Relaxed structures: UAsS

Films of UAsS with (100) faces were cut to different thicknesses. Each has the bulk's composition, and bare surfaces. The in-plane lattice was held at the bulk's, and all atoms relaxed.

UAsS (I4/mmm), spin-polarized, relaxed in LDA:
{"group": "I4/mmm", "cell": {"a": 3.794, "c": 15.511}, "sites": [["As", "4c", 0, 0.5, 0], ["S", "4e", 0, 0, 0.3183], ["U", "4e", 0, 0, 0.1445]]}

The (100) surface of UAsS (I4/mmm), 3.8 Å film, spin-polarized, relaxed in PBEsol:
12
Lattice="15.6722 0 0 0 3.8202 0 0 0 14.9085" pbc="T T F"
As 0 0 5.321
S 3.767 1.91 6.003
S 11.905 1.91 6.003
U 2.207 0 6.996
U 13.465 0 6.996
As 0 1.91 7.276
As 7.836 0 7.632
U 5.629 1.91 7.912
U 10.043 1.91 7.912
S 4.069 0 8.906
S 11.603 0 8.906
As 7.836 1.91 9.588

The (100) surface of UAsS (I4/mmm), 3.8 Å film, spin-polarized, relaxed in LDA:
12
Lattice="15.5106 0 0 0 3.7943 0 0 0 14.9085" pbc="T T F"
As 0 0 5.335
S 3.71 1.897 6.031
S 11.801 1.897 6.031
U 2.165 0 7.017
U 13.346 0 7.017
As 0 1.897 7.325
As 7.755 0 7.584
U 5.59 1.897 7.892
U 9.92 1.897 7.892
S 4.045 0 8.877
S 11.465 0 8.877
As 7.755 1.897 9.573

The (100) surface of UAsS (I4/mmm), 5.7 Å film, spin-polarized, relaxed in PBEsol:
18
Lattice="15.6722 0 0 0 3.8202 0 0 0 16.8171" pbc="T T F"
As 7.836 0 5.898
S 3.12 1.91 6.587
U 5.776 1.91 6.65
U 9.897 1.91 6.65
S 12.552 1.91 6.587
As 0 0 6.678
U 2.422 0 8.409
S 5.195 0 8.409
S 10.477 0 8.409
U 13.25 0 8.409
As 0 1.91 8.409
As 7.836 1.91 8.409
As 0 0 10.139
S 3.12 1.91 10.23
U 5.776 1.91 10.167
U 9.897 1.91 10.167
S 12.552 1.91 10.23
As 7.836 0 10.919

The (100) surface of UAsS (I4/mmm), 5.7 Å film, spin-polarized, relaxed in LDA:
18
Lattice="15.5106 0 0 0 3.7943 0 0 0 16.8171" pbc="T T F"
As 7.755 0 5.93
S 3.073 1.897 6.606
S 12.437 1.897 6.606
As 0 0 6.671
U 5.706 1.897 6.669
U 9.805 1.897 6.669
U 2.376 0 8.409
S 5.132 0 8.409
S 10.379 0 8.409
U 13.134 0 8.409
As 0 1.897 8.409
As 7.755 1.897 8.409
As 0 0 10.146
U 5.706 1.897 10.148
U 9.805 1.897 10.148
S 3.073 1.897 10.211
S 12.437 1.897 10.211
As 7.755 0 10.887

The (100) surface of UAsS (I4/mmm), 7.6 Å film, spin-polarized, relaxed in PBEsol:
24
Lattice="15.6722 0 0 0 3.8202 0 0 0 18.7256" pbc="T T F"
As 0 0 6.117
As 7.836 0 6.099
S 3.349 1.91 6.394
S 12.323 1.91 6.394
U 5.929 1.91 7.014
U 9.743 1.91 7.014
As 0 1.91 7.77
U 2.376 0 8.02
U 13.296 0 8.02
S 5.111 0 8.712
S 10.561 0 8.712
As 7.836 1.91 8.997
As 0 0 9.728
S 2.725 1.91 10.013
S 12.947 1.91 10.013
U 5.46 1.91 10.706
U 10.212 1.91 10.706
As 7.836 0 10.956
U 1.907 0 11.712
U 13.765 0 11.712
S 4.487 0 12.332
S 11.185 0 12.332
As 0 1.91 12.626
As 7.836 1.91 12.608

The (100) surface of UAsS (I4/mmm), 7.6 Å film, spin-polarized, relaxed in LDA:
24
Lattice="15.5106 0 0 0 3.7943 0 0 0 18.7256" pbc="T T F"
As 0 0 6.149
As 7.755 0 6.117
S 3.295 1.897 6.42
S 12.216 1.897 6.42
U 5.858 1.897 7.014
U 9.653 1.897 7.014
As 0 1.897 7.79
U 2.352 0 8.047
U 13.158 0 8.047
S 5.061 0 8.706
S 10.45 0 8.706
As 7.755 1.897 8.98
As 0 0 9.745
S 2.694 1.897 10.02
S 12.816 1.897 10.02
U 5.403 1.897 10.678
U 10.108 1.897 10.678
As 7.755 0 10.936
U 1.898 0 11.711
U 13.613 0 11.711
S 4.46 0 12.305
S 11.05 0 12.305
As 0 1.897 12.608
As 7.755 1.897 12.577

The (100) surface of UAsS (I4/mmm), 7.6 Å film, spin-polarized, relaxed in r2SCAN (doubtful):
24
Lattice="16.791 0 0 0 3.9199 0 0 0 18.7256" pbc="T T F"
As 0 0 6.116
As 8.395 0 6.325
S 3.704 1.96 6.318
S 13.087 1.96 6.318
U 6.349 1.96 7.063
U 10.442 1.96 7.063
As 0 1.96 7.747
U 2.523 0 7.841
U 14.268 0 7.841
S 5.407 0 8.757
S 11.384 0 8.757
As 8.395 1.96 9.12
As 0 0 9.606
S 2.988 1.96 9.968
S 13.803 1.96 9.968
U 5.873 1.96 10.885
U 10.918 1.96 10.885
As 8.395 0 10.979
U 2.046 0 11.662
U 14.745 0 11.662
S 4.691 0 12.407
S 12.099 0 12.407
As 0 1.96 12.4
As 8.395 1.96 12.61
